Computed properties of MgZnHg2O4 (P-1)

MgZnHg2O4 was modelled from MgHgO2 (C2/c) by replacing 50% of the Mg by Zn in an ordered pattern.

Method
HSE06: hybrid DFT (our DFT code), gave the structure
r2SCAN: meta-GGA DFT (our DFT code), relaxed for itself
PBEsol+U: plane-wave DFT (Quantum ESPRESSO; U = 7 eV on Zn 3d with ortho-atomic projectors), at the HSE06 geometry

Computing times, on virtual CPUs of a shared AMD EPYC server
Method | k-points | One run
HSE06 (our DFT code) | 7×5×7 | 62 s on 4 CPUs
r2SCAN (our DFT code) | 7×5×7 | 82 s on 1 CPU
PBEsol+U (Quantum ESPRESSO) | 7×5×7 | not given
TASK (GPAW) | 7×5×7 | not given
HLE17 (VASP) | 7×5×7 | not given
DD-r2SCANH (VASP) | 4×3×4 | not given
One run is the wall time to compute the 8-atom cell from scratch, at fixed geometry with those k-points, plus any analysis of its bands, orbitals and charges, which differs between methods. One run of DD-r2SCANH (VASP) leaves out the run for its permittivity.

Spin-orbit coupling is left out of the properties listed below, though the crystal holds Hg.

Properties
Band gap (eV): HSE06 gives 2.75, r2SCAN gives 1.60, PBEsol+U gives 1.55
Formation energy (eV/atom): HSE06 gives −1.128, r2SCAN gives −1.283
Volume per atom (Å³): HSE06 gives 13.30, r2SCAN gives 13.14
Harmonic-mean electron mass (m_e): r2SCAN gives 0.483
Harmonic-mean hole mass (m_e): r2SCAN gives 1.22

In HSE06 the gap is indirect. The cohesive energies that follow leave out zero-point motion and spin-orbit coupling. Auxiliary-field quantum Monte Carlo (AFQMC, in our DFT code with VASP) gives a cohesive energy of 3.16 ± 0.10 eV/atom at the HSE06 geometry, while PBEsol gives 3.42, r2SCAN gives 3.20, Hartree-Fock gives 1.41 and the RPA on Hartree-Fock's orbitals gives 2.75.

Stability
At 0 K, HSE06 finds no imaginary vibration at the zone centre, though local-orbital AM05 in the program SIESTA finds a vibration that is very soft or unstable.

Structure
The crystal is triclinic (P-1). Its primitive cell in POSCAR format:
MgZnHg2O4
1.0
-0.0475 3.1653 0.0317
-2.1118 0.0846 5.3818
6.2868 -1.6762 -0.0537
O Zn Mg Hg
4 1 1 2
Direct
0.3854 0.0912 0.3191
0.6146 0.9088 0.6809
0.0611 0.4014 0.6827
0.9389 0.5986 0.3173
0.5 0.5 0.5
0 0 0.5
0 0.5 0
0 0 0

Mg has 6 O at 2.10 to 2.17 Å; Zn has 6 O at 2.04 to 2.26 Å.